MgZrRuCu (P4mm)

MgZrRuCu was derived from MgZrRuRh (P4mm) by replacing Rh by Cu.

Method
The geometry is from r2SCAN (our DFT code, 500 eV cutoff) under symmetry constraints. Values from PBEsol (our DFT code) follow a separate relaxation.

Computing times, on virtual CPUs of a shared AMD EPYC server
Method | k-points | One run
r2SCAN (our DFT code) | 11×11×6 | 43 s on 1 CPU
PBEsol (our DFT code) | 11×11×6 | 23 s on 1 CPU
TM (VASP) | 11×11×6 | not given
rSCAN (VASP) | 11×11×6 | not given
HSE06 (our DFT code) | 9×9×5 | 73 s on 2 CPUs
One run is the wall time to compute the 4-atom cell from scratch, at fixed geometry with those k-points, plus any analysis of its bands, orbitals and charges, which differs between methods.

The plasma energy is the unscreened one, from the bands' slopes on the Fermi surface, which was sampled on a fine grid of its own, and not on the k-mesh. It is not the plasmon's energy, which is shifted by transitions between bands. Among metals that have been measured, Drude fits to optical data mostly come within 10% of such values for simple and noble metals. They are up to about 40% lower for transition metals and their compounds, and lower still for strongly correlated ones. The mean over directions is a root mean square. The resistivity is only the part that phonons cause in a perfect, ordered crystal, by the Boltzmann equation with harmonic phonons and no thermal expansion. In tests, half of 74 compounds measured 1.1 to 2 times r2SCAN's value, or 1.2 to 2.1 times PBEsol's, in part from their defects. A quarter measured more, carbides often several times as much, and a few about a third less than was computed. The mean over directions is the inverse of the mean conductivity, and is near a polycrystal's value.

Structure
The crystal is tetragonal (P4mm). Its primitive cell in POSCAR format:
MgZrRuCu
1.0
3.2607 0 0
0 3.2607 0
0 0 6.2128
Mg Zr Ru Cu
1 1 1 1
Direct
0 0 0.9953
0 0 0.4844
0.5 0.5 0.2591
0.5 0.5 0.7569

Stability
At 0 K, r2SCAN finds no imaginary vibration in a supercell of 128 atoms.

Properties
Formation energy (eV/atom): r2SCAN gives −0.243, PBEsol gives −0.199
Volume per atom (Å³): r2SCAN gives 16.51, PBEsol gives 16.20
Resistivity from phonons at 300 K (mean over directions), in μΩ cm: r2SCAN gives 26.0, PBEsol gives 26.5
Drude plasma energy (mean over directions), in eV: r2SCAN gives 4.46, PBEsol gives 4.43

It has no band gap in r2SCAN. It has none in HSE06 either. Local-orbital PBEsol in the program CP2K has no result, as it failed a test of convergence.